Relaxed structures: Zr4Pt4SnGeSi2

In Zr4Pt4SnGeSi2, a fraction x of the Pt atoms was replaced by Pd. Every composition used one cell of 24 atoms with 8 of these sites, and the atoms and the lattice relaxed.

Zr4Pt4SnGeSi2 (Pm), relaxed in r2SCAN+rVV10:
{"group": "Pm", "cell": {"a": 7.564, "b": 4.365, "c": 7.569, "beta": 109.47}, "sites": [["Ge", "1a", 0.7509, 0, 0.7506], ["Pt", "1a", 0.1236, 0, 0.8849], ["Pt", "1a", 0.6231, 0, 0.3708], ["Pt", "1b", 0.1224, 0.5, 0.3661], ["Pt", "1b", 0.6314, 0.5, 0.8817], ["Si", "1a", 0.2484, 0, 0.2487], ["Si", "1b", 0.7509, 0.5, 0.249], ["Sn", "1b", 0.2495, 0.5, 0.749], ["Zr", "1a", 0.5043, 0, 0.0046], ["Zr", "1a", 0.9953, 0, 0.4951], ["Zr", "1b", 0.5021, 0.5, 0.4973], ["Zr", "1b", 0.9982, 0.5, 0.0023]]}

Zr4Pt4SnGeSi2 (Pm), relaxed in r2SCAN0:
{"group": "Pm", "cell": {"a": 7.546, "b": 4.355, "c": 7.549, "beta": 109.47}, "sites": [["Ge", "1b", 0.751, 0.5, 0.7509], ["Pt", "1a", 0.1224, 0, 0.3664], ["Pt", "1a", 0.6313, 0, 0.8814], ["Pt", "1b", 0.1234, 0.5, 0.8844], ["Pt", "1b", 0.6233, 0.5, 0.3711], ["Si", "1a", 0.7509, 0, 0.2488], ["Si", "1b", 0.2482, 0.5, 0.2484], ["Sn", "1a", 0.2495, 0, 0.7493], ["Zr", "1a", 0.502, 0, 0.4971], ["Zr", "1a", 0.9983, 0, 0.0024], ["Zr", "1b", 0.5043, 0.5, 0.0047], ["Zr", "1b", 0.9954, 0.5, 0.495]]}

Zr8PdPt7Sn2Ge2Si4 (Cm), relaxed in PBEsol:
{"group": "Cm", "cell": {"a": 15.07, "b": 8.699, "c": 8.7, "beta": 125.25}, "sites": [["Ge", "4b", 0.4998, 0.2502, 0.2492], ["Pd", "2a", 0.1219, 0, 0.8773], ["Pt", "2a", 0.1221, 0.5, 0.8783], ["Pt", "2a", 0.1245, 0, 0.3677], ["Pt", "2a", 0.1251, 0.5, 0.3685], ["Pt", "4b", 0.3738, 0.2505, 0.3764], ["Pt", "4b", 0.3809, 0.2504, 0.8771], ["Si", "2a", 0.2493, 0.5, 0.2492], ["Si", "2a", 0.2497, 0, 0.2499], ["Si", "4b", 0.0001, 0.2505, 0.7509], ["Sn", "2a", 0.2491, 0, 0.751], ["Sn", "2a", 0.2499, 0.5, 0.7509], ["Zr", "2a", 0.0018, 0.5, 0.0017], ["Zr", "2a", 0.003, 0, 0.0006], ["Zr", "2a", 0.4976, 0, 0.4981], ["Zr", "2a", 0.4979, 0.5, 0.4992], ["Zr", "4b", 0.2492, 0.249, 0.0041], ["Zr", "4b", 0.2501, 0.2498, 0.4961]]}

Zr8PdPt7Sn2Ge2Si4 (Cm), relaxed in r2SCAN:
{"group": "Cm", "cell": {"a": 15.162, "b": 8.754, "c": 8.754, "beta": 125.24}, "sites": [["Ge", "4b", 0.0002, 0.2498, 0.7511], ["Pd", "2a", 0.3781, 0.5, 0.1228], ["Pt", "2a", 0.3747, 0, 0.6312], ["Pt", "2a", 0.3753, 0.5, 0.6321], ["Pt", "2a", 0.3777, 0, 0.1217], ["Pt", "4b", 0.1192, 0.2496, 0.1231], ["Pt", "4b", 0.1262, 0.2495, 0.6236], ["Si", "2a", 0.2504, 0.5, 0.7498], ["Si", "2a", 0.2509, 0, 0.7509], ["Si", "4b", 0.0001, 0.2508, 0.2489], ["Sn", "2a", 0.2499, 0, 0.249], ["Sn", "2a", 0.2507, 0.5, 0.249], ["Zr", "2a", 0.0022, 0, 0.5009], ["Zr", "2a", 0.0025, 0.5, 0.502], ["Zr", "2a", 0.4969, 0.5, 0.9993], ["Zr", "2a", 0.498, 0, 0.9982], ["Zr", "4b", 0.2498, 0.2502, 0.5042], ["Zr", "4b", 0.2508, 0.251, 0.9957]]}

Zr8PdPt7Sn2Ge2Si4 (Cm), relaxed in r2SCAN0:
{"group": "Cm", "cell": {"a": 15.08, "b": 8.708, "c": 8.707, "beta": 125.23}, "sites": [["Ge", "4b", 0.0001, 0.2497, 0.7512], ["Pd", "2a", 0.3779, 0.5, 0.1228], ["Pt", "2a", 0.3749, 0, 0.6311], ["Pt", "2a", 0.3755, 0.5, 0.6321], ["Pt", "2a", 0.3776, 0, 0.1217], ["Pt", "4b", 0.1194, 0.2495, 0.1228], ["Pt", "4b", 0.1262, 0.2495, 0.6239], ["Si", "2a", 0.2502, 0.5, 0.7493], ["Si", "2a", 0.2509, 0, 0.7509], ["Si", "4b", 0.0003, 0.2511, 0.249], ["Sn", "2a", 0.2498, 0, 0.249], ["Sn", "2a", 0.2505, 0.5, 0.2492], ["Zr", "2a", 0.0021, 0, 0.5006], ["Zr", "2a", 0.0024, 0.5, 0.502], ["Zr", "2a", 0.4968, 0.5, 0.9995], ["Zr", "2a", 0.498, 0, 0.9981], ["Zr", "4b", 0.2499, 0.2501, 0.5041], ["Zr", "4b", 0.2509, 0.2512, 0.9959]]}

Zr8Pd5Pt3Sn2Ge2Si4 (Cm), relaxed in PBEsol:
{"group": "Cm", "cell": {"a": 15.023, "b": 8.658, "c": 8.685, "beta": 125.21}, "sites": [["Ge", "4b", 0.0006, 0.2492, 0.2507], ["Pd", "2a", 0.3754, 0.5, 0.1192], ["Pd", "4b", 0.1193, 0.2497, 0.1154], ["Pd", "4b", 0.1257, 0.2497, 0.6289], ["Pt", "2a", 0.3745, 0, 0.1174], ["Pt", "2a", 0.3785, 0, 0.6346], ["Pt", "2a", 0.3791, 0.5, 0.6354], ["Si", "2a", 0.2508, 0.5, 0.7505], ["Si", "2a", 0.2511, 0, 0.751], ["Si", "4b", 0.4996, 0.25, 0.7505], ["Sn", "2a", 0.2494, 0, 0.2501], ["Sn", "2a", 0.2503, 0.5, 0.25], ["Zr", "2a", 0.003, 0.5, 0.5027], ["Zr", "2a", 0.003, 0, 0.5029], ["Zr", "2a", 0.4983, 0.5, 0.9997], ["Zr", "2a", 0.4992, 0, 0.9991], ["Zr", "4b", 0.2491, 0.251, 0.9936], ["Zr", "4b", 0.2493, 0.2503, 0.5048]]}

Zr8Pd5Pt3Sn2Ge2Si4 (Cm), relaxed in r2SCAN:
{"group": "Cm", "cell": {"a": 15.123, "b": 8.716, "c": 8.742, "beta": 125.21}, "sites": [["Ge", "4b", 0.0005, 0.2494, 0.2504], ["Pd", "2a", 0.3753, 0.5, 0.1191], ["Pd", "4b", 0.1194, 0.2497, 0.1152], ["Pd", "4b", 0.1258, 0.2496, 0.6291], ["Pt", "2a", 0.3742, 0, 0.1171], ["Pt", "2a", 0.3785, 0, 0.6344], ["Pt", "2a", 0.3791, 0.5, 0.6353], ["Si", "2a", 0.251, 0.5, 0.7505], ["Si", "2a", 0.2515, 0, 0.7514], ["Si", "4b", 0.4994, 0.25, 0.7506], ["Sn", "2a", 0.2494, 0, 0.2501], ["Sn", "2a", 0.2503, 0.5, 0.2501], ["Zr", "2a", 0.003, 0.5, 0.5027], ["Zr", "2a", 0.0031, 0, 0.5031], ["Zr", "2a", 0.4981, 0.5, 0.9995], ["Zr", "2a", 0.499, 0, 0.999], ["Zr", "4b", 0.2492, 0.251, 0.9934], ["Zr", "4b", 0.2493, 0.2503, 0.5052]]}

Zr8Pd5Pt3Sn2Ge2Si4 (Cm), relaxed in r2SCAN+rVV10:
{"group": "Cm", "cell": {"a": 15.081, "b": 8.691, "c": 8.718, "beta": 125.21}, "sites": [["Ge", "4b", 0.4995, 0.2506, 0.7495], ["Pd", "2a", 0.1247, 0, 0.8808], ["Pd", "4b", 0.3743, 0.2504, 0.371], ["Pd", "4b", 0.3805, 0.2503, 0.8846], ["Pt", "2a", 0.1209, 0, 0.3648], ["Pt", "2a", 0.1215, 0.5, 0.3656], ["Pt", "2a", 0.1257, 0.5, 0.8827], ["Si", "2a", 0.2485, 0.5, 0.2486], ["Si", "2a", 0.249, 0, 0.2496], ["Si", "4b", 0.0006, 0.25, 0.2496], ["Sn", "2a", 0.2496, 0, 0.7498], ["Sn", "2a", 0.2506, 0.5, 0.7498], ["Zr", "2a", 0.0008, 0.5, 0.0008], ["Zr", "2a", 0.0018, 0, 0.0002], ["Zr", "2a", 0.4969, 0, 0.4973], ["Zr", "2a", 0.4969, 0.5, 0.4971], ["Zr", "4b", 0.2508, 0.2497, 0.4951], ["Zr", "4b", 0.2508, 0.2489, 0.0065]]}

Zr8Pd5Pt3Sn2Ge2Si4 (Cm), relaxed in r2SCAN0:
{"group": "Cm", "cell": {"a": 15.044, "b": 8.671, "c": 8.696, "beta": 125.22}, "sites": [["Ge", "4b", 0.4997, 0.2502, 0.7501], ["Pd", "2a", 0.1246, 0, 0.8806], ["Pd", "4b", 0.3743, 0.2504, 0.3712], ["Pd", "4b", 0.3804, 0.2504, 0.8844], ["Pt", "2a", 0.121, 0, 0.3649], ["Pt", "2a", 0.1217, 0.5, 0.3659], ["Pt", "2a", 0.1256, 0.5, 0.8825], ["Si", "2a", 0.2481, 0.5, 0.2481], ["Si", "2a", 0.2487, 0, 0.2495], ["Si", "4b", 0.0009, 0.2499, 0.2495], ["Sn", "2a", 0.2496, 0, 0.7497], ["Sn", "2a", 0.2504, 0.5, 0.7499], ["Zr", "2a", 0.0007, 0.5, 0.0008], ["Zr", "2a", 0.0017, 0, 0.0002], ["Zr", "2a", 0.4968, 0, 0.497], ["Zr", "2a", 0.4969, 0.5, 0.497], ["Zr", "4b", 0.2509, 0.2497, 0.4952], ["Zr", "4b", 0.2509, 0.2489, 0.0066]]}

Zr4Pd3PtSnGeSi2 (Cm), relaxed in PBEsol:
{"group": "Cm", "cell": {"a": 15.017, "b": 8.657, "c": 8.676, "beta": 125.24}, "sites": [["Ge", "4b", 0.4993, 0.2494, 0.7493], ["Pd", "2a", 0.1216, 0, 0.3661], ["Pd", "2a", 0.1246, 0.5, 0.8808], ["Pd", "4b", 0.3743, 0.2501, 0.3715], ["Pd", "4b", 0.3808, 0.25, 0.8844], ["Pt", "2a", 0.1214, 0.5, 0.3648], ["Pt", "2a", 0.1249, 0, 0.8823], ["Si", "2a", 0.2493, 0.5, 0.2496], ["Si", "2a", 0.2493, 0, 0.2493], ["Si", "4b", 0.0003, 0.2504, 0.2497], ["Sn", "2a", 0.25, 0.5, 0.7502], ["Sn", "2a", 0.25, 0, 0.7482], ["Zr", "2a", 0.0016, 0.5, 0], ["Zr", "2a", 0.0018, 0, 0.004], ["Zr", "2a", 0.497, 0, 0.497], ["Zr", "2a", 0.4973, 0.5, 0.4968], ["Zr", "4b", 0.2501, 0.2493, 0.4944], ["Zr", "4b", 0.2508, 0.2508, 0.0061]]}

Zr4Pd3PtSnGeSi2 (Cm), relaxed in r2SCAN:
{"group": "Cm", "cell": {"a": 15.119, "b": 8.716, "c": 8.734, "beta": 125.24}, "sites": [["Ge", "4b", 0.0006, 0.2504, 0.2504], ["Pd", "2a", 0.3752, 0, 0.1191], ["Pd", "2a", 0.3784, 0.5, 0.6338], ["Pd", "4b", 0.1193, 0.25, 0.1155], ["Pd", "4b", 0.1258, 0.2499, 0.6287], ["Pt", "2a", 0.3748, 0.5, 0.1175], ["Pt", "2a", 0.3786, 0, 0.635], ["Si", "2a", 0.2509, 0.5, 0.7512], ["Si", "2a", 0.2509, 0, 0.7504], ["Si", "4b", 0.4996, 0.2493, 0.7505], ["Sn", "2a", 0.2499, 0.5, 0.2516], ["Sn", "2a", 0.25, 0, 0.2499], ["Zr", "2a", 0.0028, 0, 0.5032], ["Zr", "2a", 0.0031, 0.5, 0.5033], ["Zr", "2a", 0.498, 0.5, 0.9959], ["Zr", "2a", 0.4983, 0, 0.9998], ["Zr", "4b", 0.2493, 0.2493, 0.9937], ["Zr", "4b", 0.2499, 0.2506, 0.5059]]}

Zr4Pd3PtSnGeSi2 (Cm), relaxed in r2SCAN0:
{"group": "Cm", "cell": {"a": 15.04, "b": 8.671, "c": 8.688, "beta": 125.25}, "sites": [["Ge", "4b", 0.0004, 0.25, 0.2499], ["Pd", "2a", 0.3753, 0, 0.1194], ["Pd", "2a", 0.3782, 0.5, 0.6335], ["Pd", "4b", 0.1195, 0.25, 0.116], ["Pd", "4b", 0.1257, 0.2499, 0.6284], ["Pt", "2a", 0.375, 0.5, 0.118], ["Pt", "2a", 0.3785, 0, 0.6348], ["Si", "2a", 0.2512, 0.5, 0.7518], ["Si", "2a", 0.2512, 0, 0.7503], ["Si", "4b", 0.4995, 0.249, 0.7505], ["Sn", "2a", 0.25, 0.5, 0.2513], ["Sn", "2a", 0.25, 0, 0.2501], ["Zr", "2a", 0.0028, 0, 0.5035], ["Zr", "2a", 0.0031, 0.5, 0.5031], ["Zr", "2a", 0.4981, 0.5, 0.9959], ["Zr", "2a", 0.4984, 0, 0.0001], ["Zr", "4b", 0.2492, 0.2491, 0.9937], ["Zr", "4b", 0.2498, 0.2508, 0.5057]]}

Zr4Pd4SnGeSi2 (Pm), relaxed in HSE06:
{"group": "Pm", "cell": {"a": 7.526, "b": 4.342, "c": 7.532, "beta": 109.47}, "sites": [["Ge", "1b", 0.7503, 0.5, 0.7499], ["Pd", "1a", 0.1226, 0, 0.366], ["Pd", "1a", 0.6317, 0, 0.8809], ["Pd", "1b", 0.1228, 0.5, 0.8843], ["Pd", "1b", 0.6231, 0.5, 0.3715], ["Si", "1a", 0.7506, 0, 0.2497], ["Si", "1b", 0.2492, 0.5, 0.2496], ["Sn", "1a", 0.2496, 0, 0.749], ["Zr", "1a", 0.5022, 0, 0.4965], ["Zr", "1a", 0.998, 0, 0.0031], ["Zr", "1b", 0.5052, 0.5, 0.0057], ["Zr", "1b", 0.9945, 0.5, 0.4938]]}

Zr4Pd4SnGeSi2 (Pm), relaxed in PBEsol:
{"group": "Pm", "cell": {"a": 7.495, "b": 4.324, "c": 7.502, "beta": 109.46}, "sites": [["Ge", "1a", 0.7502, 0, 0.7496], ["Pd", "1a", 0.1227, 0, 0.8846], ["Pd", "1a", 0.623, 0, 0.3714], ["Pd", "1b", 0.1226, 0.5, 0.3657], ["Pd", "1b", 0.632, 0.5, 0.881], ["Si", "1a", 0.2494, 0, 0.2498], ["Si", "1b", 0.7506, 0.5, 0.2498], ["Sn", "1b", 0.2496, 0.5, 0.7488], ["Zr", "1a", 0.505, 0, 0.0054], ["Zr", "1a", 0.9947, 0, 0.4941], ["Zr", "1b", 0.5023, 0.5, 0.4968], ["Zr", "1b", 0.998, 0.5, 0.0029]]}

Zr4Pd4SnGeSi2 (Pm), relaxed in r2SCAN:
{"group": "Pm", "cell": {"a": 7.548, "b": 4.355, "c": 7.554, "beta": 109.46}, "sites": [["Ge", "1b", 0.7504, 0.5, 0.7498], ["Pd", "1a", 0.1226, 0, 0.3658], ["Pd", "1a", 0.6318, 0, 0.8812], ["Pd", "1b", 0.123, 0.5, 0.8848], ["Pd", "1b", 0.6229, 0.5, 0.3711], ["Si", "1a", 0.7507, 0, 0.2497], ["Si", "1b", 0.2492, 0.5, 0.2496], ["Sn", "1a", 0.2495, 0, 0.7489], ["Zr", "1a", 0.5023, 0, 0.4967], ["Zr", "1a", 0.9979, 0, 0.003], ["Zr", "1b", 0.5053, 0.5, 0.0056], ["Zr", "1b", 0.9944, 0.5, 0.4938]]}

Zr4Pd4SnGeSi2 (Pm), relaxed in r2SCAN+rVV10:
{"group": "Pm", "cell": {"a": 7.527, "b": 4.342, "c": 7.533, "beta": 109.46}, "sites": [["Ge", "1b", 0.7503, 0.5, 0.7497], ["Pd", "1a", 0.1226, 0, 0.3658], ["Pd", "1a", 0.6318, 0, 0.8811], ["Pd", "1b", 0.1229, 0.5, 0.8846], ["Pd", "1b", 0.6229, 0.5, 0.3712], ["Si", "1a", 0.7507, 0, 0.2498], ["Si", "1b", 0.2492, 0.5, 0.2497], ["Sn", "1a", 0.2496, 0, 0.7489], ["Zr", "1a", 0.5024, 0, 0.4968], ["Zr", "1a", 0.9979, 0, 0.0029], ["Zr", "1b", 0.5052, 0.5, 0.0055], ["Zr", "1b", 0.9945, 0.5, 0.494]]}

Zr4Pd4SnGeSi2 (Pm), relaxed in r2SCAN0:
{"group": "Pm", "cell": {"a": 7.509, "b": 4.332, "c": 7.514, "beta": 109.47}, "sites": [["Ge", "1b", 0.7505, 0.5, 0.75], ["Pd", "1a", 0.1226, 0, 0.366], ["Pd", "1a", 0.6317, 0, 0.8809], ["Pd", "1b", 0.1229, 0.5, 0.8844], ["Pd", "1b", 0.6231, 0.5, 0.3714], ["Si", "1a", 0.7507, 0, 0.2496], ["Si", "1b", 0.2491, 0.5, 0.2494], ["Sn", "1a", 0.2496, 0, 0.7491], ["Zr", "1a", 0.5023, 0, 0.4967], ["Zr", "1a", 0.9979, 0, 0.0029], ["Zr", "1b", 0.5052, 0.5, 0.0056], ["Zr", "1b", 0.9945, 0.5, 0.494]]}
